Relaxed structures: CaGe2O5

In CaGe2O5, one Ge atom in 8 (6-fold site) was replaced by Zn or Nb. All runs used one cell of 32 atoms, in which the atoms and the lattice relaxed.

CaGe2O5 (Pbam), relaxed in r2SCANh:
{"group": "Pbam", "cell": {"a": 7.295, "b": 8.269, "c": 5.703}, "sites": [["Ca", "4g", 0.1354, 0.3338, 0], ["Ge", "4e", 0, 0, 0.2467], ["Ge", "4h", 0.1089, 0.6456, 0.5], ["O", "4f", 0, 0.5, 0.2922], ["O", "4g", 0.1568, 0.0551, 0], ["O", "4h", 0.1568, 0.0715, 0.5], ["O", "8i", 0.1053, 0.7928, 0.261]]}

Zn substituting for Ge (6-fold site) in CaGe2O5 (Pbam), 1 in 8, spin-polarized, relaxed in HSE06:
32
Lattice="0 0 5.7831 7.3404 -0.0252 0 -0.0284 8.3239 0" pbc="T T T"
Ca 4.68 1.385 0.012
Ca 0.976 2.772 0.018
O 4.805 3.711 0.023
O 2.507 4.588 0.023
Ca 6.336 5.527 0.018
Ca 2.632 6.913 0.012
Ge 3.656 4.149 1.45
Zn 0 0 1.461
O 6.521 1.811 1.476
O 2.921 2.417 1.532
O 4.392 5.881 1.532
O 0.791 6.488 1.476
O 3.67 -0.013 1.721
O -0.014 4.162 1.712
O 1.177 0.663 2.923
Ge 2.887 1.205 2.917
Ge 6.507 2.949 2.912
O 4.807 3.595 2.917
O 2.505 4.704 2.917
Ge 0.805 5.349 2.912
Ge 4.425 7.093 2.917
O 6.135 7.636 2.923
O 3.67 -0.013 4.111
O -0.014 4.162 4.102
Ge 0 0 4.217
O 6.529 1.7 4.224
O 0.783 6.599 4.224
O 2.93 2.418 4.303
O 4.382 5.88 4.303
Ge 3.656 4.149 4.382
O 1.11 0.442 5.646
O 6.202 7.857 5.646

Zn substituting for Ge (6-fold site) in CaGe2O5 (Pbam), 1 in 8, spin-polarized, relaxed in PBEsol:
32
Lattice="0 0 5.7683 7.3223 -0.0242 0 -0.0271 8.3455 0" pbc="T T T"
Ca 4.656 1.382 0.012
Ca 0.971 2.764 0.016
O 4.814 3.713 0.022
O 2.481 4.608 0.022
Ca 6.325 5.557 0.016
Ca 2.639 6.939 0.012
Zn 0 0 1.418
Ge 3.648 4.161 1.443
O 6.493 1.822 1.462
O 2.898 2.421 1.503
O 4.397 5.901 1.503
O 0.802 6.499 1.462
O 3.661 -0.012 1.697
O -0.014 4.173 1.681
O 1.148 0.669 2.9
Ge 2.873 1.212 2.902
Ge 6.498 2.947 2.904
O 4.788 3.595 2.911
O 2.507 4.726 2.911
Ge 0.797 5.375 2.904
Ge 4.422 7.11 2.902
O 6.147 7.653 2.9
O 3.661 -0.012 4.107
O -0.014 4.173 4.102
O 6.499 1.713 4.249
O 0.796 6.608 4.249
Ge 0 0 4.257
O 2.903 2.418 4.308
O 4.392 5.903 4.308
Ge 3.648 4.161 4.372
O 1.157 0.457 5.652
O 6.138 7.864 5.652

Zn substituting for Ge (6-fold site) in CaGe2O5 (Pbam), 1 in 8, spin-polarized, relaxed in r2SCAN:
32
Lattice="0 0 5.7669 7.3135 -0.0253 0 -0.0283 8.3444 0" pbc="T T T"
Ca 4.65 1.385 0.012
Ca 0.965 2.771 0.017
O 4.798 3.716 0.022
O 2.487 4.603 0.022
Ca 6.32 5.549 0.017
Ca 2.635 6.934 0.012
Zn 0 0 1.429
Ge 3.643 4.16 1.445
O 6.487 1.814 1.474
O 2.899 2.423 1.518
O 4.386 5.896 1.518
O 0.798 6.505 1.474
O 3.657 -0.013 1.705
O -0.014 4.172 1.695
O 1.163 0.654 2.905
Ge 2.873 1.209 2.904
Ge 6.487 2.951 2.904
O 4.788 3.602 2.91
O 2.497 4.717 2.91
Ge 0.798 5.368 2.904
Ge 4.413 7.11 2.904
O 6.122 7.665 2.905
O 3.657 -0.013 4.101
O -0.014 4.172 4.096
Ge 0 0 4.234
O 6.502 1.708 4.229
O 0.783 6.611 4.229
O 2.906 2.422 4.293
O 4.379 5.897 4.293
Ge 3.643 4.16 4.369
O 1.137 0.45 5.643
O 6.148 7.869 5.643

Zn substituting for Ge (6-fold site) in CaGe2O5 (Pbam), 1 in 8, spin-polarized, relaxed in r2SCAN+D3(BJ):
32
Lattice="0 0 5.7526 7.2762 -0.0216 0 -0.024 8.3236 0" pbc="T T T"
Ca 4.619 1.382 0.012
Ca 0.955 2.764 0.016
O 4.781 3.706 0.021
O 2.471 4.596 0.021
Ca 6.297 5.538 0.016
Ca 2.633 6.92 0.012
Zn 0 0 1.426
Ge 3.626 4.151 1.439
O 6.453 1.808 1.467
O 2.88 2.42 1.512
O 4.373 5.882 1.512
O 0.799 6.494 1.467
O 3.638 -0.011 1.699
O -0.012 4.162 1.69
O 1.153 0.657 2.898
Ge 2.859 1.21 2.895
Ge 6.459 2.943 2.897
O 4.764 3.591 2.901
O 2.488 4.711 2.901
Ge 0.793 5.359 2.897
Ge 4.393 7.092 2.895
O 6.099 7.645 2.898
O 3.638 -0.011 4.091
O -0.012 4.162 4.087
Ge 0 0 4.23
O 6.463 1.706 4.223
O 0.789 6.596 4.223
O 2.886 2.419 4.283
O 4.366 5.883 4.283
Ge 3.626 4.151 4.358
O 1.139 0.452 5.632
O 6.113 7.849 5.632

Zn substituting for Ge (6-fold site) in CaGe2O5 (Pbam), 1 in 8, spin-polarized, relaxed in r2SCANh:
32
Lattice="0 0 5.7588 7.292 -0.0255 0 -0.0286 8.3134 0" pbc="T T T"
Ca 4.638 1.383 0.013
Ca 0.96 2.765 0.017
O 4.781 3.704 0.022
O 2.483 4.584 0.022
Ca 6.304 5.523 0.017
Ca 2.625 6.905 0.013
Zn 0 0 1.441
Ge 3.632 4.144 1.442
O 6.472 1.803 1.473
O 2.893 2.415 1.522
O 4.37 5.872 1.522
O 0.792 6.485 1.473
O 3.646 -0.013 1.709
O -0.014 4.157 1.698
O 1.165 0.655 2.905
Ge 2.866 1.205 2.902
Ge 6.467 2.941 2.899
O 4.774 3.589 2.905
O 2.489 4.699 2.905
Ge 0.796 5.347 2.899
Ge 4.397 7.083 2.902
O 6.098 7.633 2.905
O 3.646 -0.013 4.095
O -0.014 4.157 4.087
Ge 0 0 4.212
O 6.484 1.698 4.215
O 0.779 6.59 4.215
O 2.9 2.415 4.284
O 4.363 5.872 4.284
Ge 3.632 4.144 4.363
O 1.119 0.444 5.631
O 6.144 7.843 5.631

Nb substituting for Ge (6-fold site) in CaGe2O5 (Pbam), 1 in 8, spin-polarized, relaxed in HSE06:
32
Lattice="0 0 5.8266 7.3964 0.0085 0 0.0097 8.3111 0" pbc="T T T"
O 4.848 3.717 0.019
O 2.558 4.603 0.019
Nb 0 0 1.389
O 2.959 2.434 1.548
Ge 3.703 4.16 1.456
O 4.447 5.886 1.548
O 6.548 1.781 1.554
O 0.858 6.538 1.554
O 3.698 0.004 1.738
O 0.005 4.156 1.748
Ge 2.917 1.221 2.942
Ge 6.561 2.993 2.938
O 4.859 3.612 2.934
O 2.547 4.708 2.934
Ge 0.845 5.327 2.938
Ge 4.49 7.098 2.942
O 1.198 0.684 2.971
O 6.208 7.636 2.971
O 3.698 0.004 4.123
O 0.005 4.156 4.137
Ge 0 0 4.311
O 6.585 1.74 4.263
O 2.982 2.442 4.323
O 4.424 5.878 4.323
O 0.821 6.58 4.263
Ge 3.703 4.16 4.409
O 1.174 0.477 5.676
O 6.232 7.843 5.676
Ca 4.69 1.388 5.809
Ca 1.05 2.793 5.807
Ca 6.356 5.527 5.807
Ca 2.717 6.932 5.809

Nb substituting for Ge (6-fold site) in CaGe2O5 (Pbam), 1 in 8, spin-polarized, relaxed in PBEsol:
32
Lattice="0 0 5.8409 7.3693 -0.0002 0 -0.0003 8.3503 0" pbc="T T T"
O 4.848 3.725 0.012
O 2.521 4.625 0.012
Nb 0 0 1.384
Ge 3.684 4.175 1.449
O 2.93 2.434 1.522
O 4.439 5.916 1.522
O 6.51 1.775 1.552
O 0.858 6.575 1.552
O 3.685 0 1.724
O 0 4.175 1.739
O 1.176 0.687 2.946
Ge 2.912 1.23 2.941
O 4.826 3.614 2.936
O 2.543 4.736 2.936
Ge 4.457 7.12 2.941
O 6.193 7.663 2.946
Ge 6.537 2.994 2.951
Ge 0.832 5.356 2.951
O 3.685 0 4.141
O 0 4.175 4.164
Ge 0 0 4.325
O 6.543 1.751 4.302
O 2.945 2.441 4.349
O 4.424 5.909 4.349
O 0.826 6.599 4.302
Ge 3.684 4.175 4.416
O 1.191 0.479 5.733
O 6.178 7.872 5.733
Ca 4.658 1.398 5.827
Ca 1.028 2.802 5.827
Ca 6.341 5.548 5.827
Ca 2.711 6.952 5.827

Nb substituting for Ge (6-fold site) in CaGe2O5 (Pbam), 1 in 8, spin-polarized, relaxed in r2SCAN:
32
Lattice="0 0 5.8365 7.3636 0.0071 0 0.008 8.3329 0" pbc="T T T"
O 4.838 3.725 0.019
O 2.534 4.615 0.019
Nb 0 0 1.387
O 2.936 2.439 1.543
Ge 3.686 4.17 1.456
O 4.436 5.901 1.543
O 6.507 1.787 1.553
O 0.865 6.553 1.553
O 3.682 0.004 1.736
O 0.004 4.166 1.746
Ge 2.909 1.229 2.947
Ge 6.534 2.996 2.945
O 4.834 3.619 2.939
O 2.538 4.721 2.939
Ge 0.838 5.344 2.945
Ge 4.463 7.111 2.947
O 1.189 0.692 2.976
O 6.182 7.648 2.976
O 3.682 0.004 4.133
O 0.004 4.166 4.149
Ge 0 0 4.316
O 6.544 1.745 4.276
O 2.959 2.448 4.337
O 4.413 5.892 4.337
O 0.828 6.595 4.276
Ge 3.686 4.17 4.418
O 1.182 0.478 5.684
O 6.19 7.862 5.684
Ca 4.655 1.393 5.822
Ca 1.03 2.797 5.819
Ca 6.342 5.543 5.819
Ca 2.716 6.947 5.822

Nb substituting for Ge (6-fold site) in CaGe2O5 (Pbam), 1 in 8, spin-polarized, relaxed in r2SCAN+D3(BJ):
32
Lattice="0 0 5.8228 7.3232 0.007 0 0.0079 8.3153 0" pbc="T T T"
O 4.817 3.715 0.019
O 2.514 4.607 0.019
Nb 0 0 1.382
O 6.464 1.784 1.546
O 2.914 2.434 1.537
Ge 3.666 4.161 1.452
O 4.417 5.888 1.537
O 0.867 6.539 1.546
O 3.662 0.004 1.729
O 0.004 4.158 1.74
Ge 2.894 1.229 2.94
Ge 6.5 2.987 2.938
O 4.805 3.61 2.931
O 2.526 4.712 2.931
Ge 0.831 5.335 2.938
Ge 4.437 7.093 2.94
O 1.179 0.694 2.969
O 6.152 7.628 2.969
O 3.662 0.004 4.124
O 0.004 4.158 4.14
Ge 0 0 4.308
O 6.502 1.74 4.27
O 2.937 2.443 4.328
O 4.394 5.879 4.328
O 0.829 6.582 4.27
Ge 3.666 4.161 4.408
O 1.183 0.479 5.67
O 6.148 7.844 5.67
Ca 4.622 1.39 5.808
Ca 1.016 2.79 5.807
Ca 6.315 5.532 5.807
Ca 2.709 6.932 5.808
